Relaxed structures: HfAgTeSe

In HfAgTeSe at 8 GPa, every Ag atom was replaced by Li or Au. Each began in the structure of HfAgTeSe, and the atoms and the lattice relaxed at 8 GPa within its symmetry.

HfLiTeSe (R3m), at 8 GPa, relaxed in PBEsol (VASP):
{"group": "R3m", "cell": {"a": 3.666, "c": 19.604}, "sites": [["Hf", "3a", 0, 0, 0.4921], ["Li", "3a", 0, 0, 0.0112], ["Se", "3a", 0, 0, 0.7438], ["Te", "3a", 0, 0, 0.2529]]}

HfAuTeSe (R3m), at 8 GPa, relaxed in PBEsol (VASP):
{"group": "R3m", "cell": {"a": 3.525, "c": 22.712}, "sites": [["Au", "3a", 0, 0, 0.0029], ["Hf", "3a", 0, 0, 0.4944], ["Se", "3a", 0, 0, 0.7541], ["Te", "3a", 0, 0, 0.2486]]}
